Relaxed structures: RbCdBr3

In RbCdBr3, every Br atom was replaced by Cl or I. Each began in the structure of RbCdBr3, and the atoms and the lattice relaxed within its symmetry.

RbCdBr3 (P63mc), unstable to distortion according to a learned potential, relaxed in LDA (CP2K):
{"group": "P6_3mc", "cell": {"a": 7.362, "c": 6.593}, "sites": [["Br", "6c", 0.1725, 0.345, 0.1313], ["Cd", "2a", 0, 0, 0.3814], ["Rb", "2b", "1/3", "2/3", 0.633]]}

RbCdCl3 (P63mc), unstable to distortion according to a learned potential, relaxed in PBEsol (VASP):
{"group": "P6_3mc", "cell": {"a": 7.122, "c": 6.438}, "sites": [["Cd", "2a", 0, 0, 0.3804], ["Cl", "6c", 0.1676, 0.3352, 0.1303], ["Rb", "2b", "1/3", "2/3", 0.637]]}

RbCdCl3 (P63mc), unstable to distortion according to a learned potential, relaxed in LDA (CP2K):
{"group": "P6_3mc", "cell": {"a": 6.944, "c": 6.345}, "sites": [["Cd", "2a", 0, 0, 0.3791], ["Cl", "6c", 0.1719, 0.3437, 0.1287], ["Rb", "2b", "1/3", "2/3", 0.6432]]}

RbCdI3 (P63mc), unstable to distortion according to a learned potential, relaxed in PBEsol (VASP):
{"group": "P6_3mc", "cell": {"a": 8.113, "c": 7.122}, "sites": [["Cd", "2a", 0, 0, 0.381], ["I", "6c", 0.1691, 0.3382, 0.1307], ["Rb", "2b", "1/3", "2/3", 0.6351]]}

RbCdI3 (P63mc), unstable to distortion according to a learned potential, relaxed in LDA (CP2K):
{"group": "P6_3mc", "cell": {"a": 7.994, "c": 7.035}, "sites": [["Cd", "2a", 0, 0, 0.3808], ["I", "6c", 0.1714, 0.3428, 0.1304], ["Rb", "2b", "1/3", "2/3", 0.6363]]}

RbCdCl3 (P63mc), held on the lattice of RbCdBr3, relaxed in r2SCAN (VASP) (doubtful: the cells may differ in a second way, such as a distortion that only some of them made, so their differences needn't come from the stated change):
{"group": "P6_3mc", "cell": {"a": 7.619, "c": 6.74}, "sites": [["Cd", "2a", 0, 0, 0.3595], ["Cl", "6c", 0.1564, 0.3128, 0.1075], ["Rb", "2b", "1/3", "2/3", 0.7261]]}

RbCdCl3 (P63mc), held on the lattice of RbCdBr3, relaxed in PBEsol (VASP) (doubtful: the cells may differ in a second way, such as a distortion that only some of them made, so their differences needn't come from the stated change):
{"group": "P6_3mc", "cell": {"a": 7.509, "c": 6.694}, "sites": [["Cd", "2a", 0, 0, 0.3591], ["Cl", "6c", 0.1572, 0.3145, 0.1066], ["Rb", "2b", "1/3", "2/3", 0.7294]]}

RbCdCl3 (P63mc), held on the lattice of RbCdBr3, relaxed in LDA (CP2K) (doubtful: the cells may differ in a second way, such as a distortion that only some of them made, so their differences needn't come from the stated change):
{"group": "P6_3mc", "cell": {"a": 7.361, "c": 6.592}, "sites": [["Cd", "2a", 0, 0, 0.3624], ["Cl", "6c", 0.161, 0.3221, 0.1097], ["Rb", "2b", "1/3", "2/3", 0.717]]}
